Crystal record: Nd2Mn12P7 (P-3)

The starting structure is that of Tb2Rh12P7 (P-3), with Tb replaced by Nd, and Rh replaced by Mn.

VASP relaxed the atoms and the lattice in PBE, with PBE PAW potentials (P, Mn_pv, Nd_3), a 520 eV cutoff, Gaussian smearing of 0.1 eV and 3×3×7 k-points along the computed cell's own vectors. The spins are collinear and spin–orbit coupling is left out, so no moment has an orbital part. An atom's moment is the part within a sphere round it, so the atoms' moments needn't add up to the cell's. In a test, such moments on V to Ni lay typically 0.2 to 0.4 μB from measured ordered moments. In a test, a search of spin orders like the one below ended with antiparallel spins for three in four known antiferromagnets, and with parallel ones for seven in eight ferromagnets.

Computing times, on virtual CPUs of a shared server
Method | k-points | Work | Runs | Total CPU time
PBE (VASP) | 3×3×7 | 1 cell of 21 atoms, relaxed | 5 | 4.7 h
A total includes any relaxation, mostly from another method's geometry, and further runs for band edges, spin states, other properties or references, whose cells and meshes can differ.

A machine-learned potential finds that the relaxed structure, once disturbed, distorts and gains about 35 meV per atom or more. The 4f electrons of Nd are frozen in the core, as in Nd³⁺, so no computed moment includes theirs. By Hund's rules the free ion has 3.27 μB, from spin and orbit together, and a crystal's field can lower that. The PBE formation energy is against the pure elements, each relaxed by the same method, and has no fitted corrections. In a test on known compounds, such values lay typically 0.05 eV per atom from measured enthalpies, and over 0.18 in one case of ten. It doesn't show whether the crystal is stable against other compounds.

The crystal is trigonal, P-3 (No. 147), with a = 9.436 Å, c = 3.594 Å. These and the sites are of the conventional cell, and the computed one has 21 atoms.

Element | Site | Position | Spin moment in PBE, without the 4f electrons of Nd (μB)
P | 1b | 0, 0, 1/2 | −0.11
P | 6g | 0.1171, 0.4079, 0.2455 | −0.07
Mn | 6g | 0.2606, 0.1140, 0.2607 | 1.57
Mn | 6g | 0.0491, 0.6208, 0.2501 | 1.68
Nd | 2d | 2/3, 1/3, 0.2536 | −0.07

Property | Method and value
Net spin moment of the 21-atom cell, without the 4f electrons of Nd | PBE gives 19.18 μB
Formation energy | PBE gives −0.613 eV/atom
Volume | PBE gives 13.20 Å³ per atom

In PBE the state given has parallel spins, and no gap or one of under 0.1 eV. Its spins started with sizes of 4 μB on Mn. The crystal was first relaxed from a start with parallel spins, and two other patterns of signs were then tried at that geometry. The first state is the one given. The nearest other had antiparallel spins that don't cancel, with a net moment of 16.75 μB for this cell, and lay 24 meV per atom of Mn above it. An order that wasn't tried may lie lower. The relaxation kept the symmetry of the atoms and their starting spins. Any distortions of under 0.02 Å were then averaged out.